Relaxed structures: Ge5Si7

In Ge5Si7, every Ge atom was replaced by C or Sn. Each began in the structure of Ge5Si7, and the atoms and the lattice relaxed within its symmetry.

C5Si7 (P3m1), unstable to distortion according to a learned potential, relaxed in PBE (GPAW):
{"group": "P3m1", "cell": {"a": 2.902, "c": 19.383}, "sites": [["C", "1a", 0, 0, 0.3839], ["C", "1a", 0, 0, 0.7918], ["C", "1a", 0, 0, 0.8716], ["C", "1b", "1/3", "2/3", 0.006], ["C", "1b", "1/3", "2/3", 0.4069], ["Si", "1a", 0, 0, 0.2797], ["Si", "1b", "1/3", "2/3", 0.5106], ["Si", "1b", "1/3", "2/3", 0.9098], ["Si", "1c", "2/3", "1/3", 0.0431], ["Si", "1c", "2/3", "1/3", 0.1674], ["Si", "1c", "2/3", "1/3", 0.6277], ["Si", "1c", "2/3", "1/3", 0.7515]]}

Sn5Si7 (P3m1), relaxed in PBE (GPAW):
{"group": "P3m1", "cell": {"a": 4.201, "c": 20.787}, "sites": [["Si", "1a", 0, 0, 0.238], ["Si", "1b", "1/3", "2/3", 0.5518], ["Si", "1b", "1/3", "2/3", 0.9226], ["Si", "1c", "2/3", "1/3", 0.0927], ["Si", "1c", "2/3", "1/3", 0.2064], ["Si", "1c", "2/3", "1/3", 0.5833], ["Si", "1c", "2/3", "1/3", 0.6971], ["Sn", "1a", 0, 0, 0.3636], ["Sn", "1a", 0, 0, 0.7412], ["Sn", "1a", 0, 0, 0.8788], ["Sn", "1b", "1/3", "2/3", 0.0486], ["Sn", "1b", "1/3", "2/3", 0.4261]]}

Sn5Si7 (P3m1), held on the lattice of Ge5Si7, relaxed in PBE (GPAW):
{"group": "P3m1", "cell": {"a": 3.954, "c": 19.334}, "sites": [["Si", "1a", 0, 0, 0.2347], ["Si", "1b", "1/3", "2/3", 0.5553], ["Si", "1b", "1/3", "2/3", 0.9223], ["Si", "1c", "2/3", "1/3", 0.0934], ["Si", "1c", "2/3", "1/3", 0.2093], ["Si", "1c", "2/3", "1/3", 0.5807], ["Si", "1c", "2/3", "1/3", 0.6966], ["Sn", "1a", 0, 0, 0.3614], ["Sn", "1a", 0, 0, 0.741], ["Sn", "1a", 0, 0, 0.8779], ["Sn", "1b", "1/3", "2/3", 0.0489], ["Sn", "1b", "1/3", "2/3", 0.4286]]}
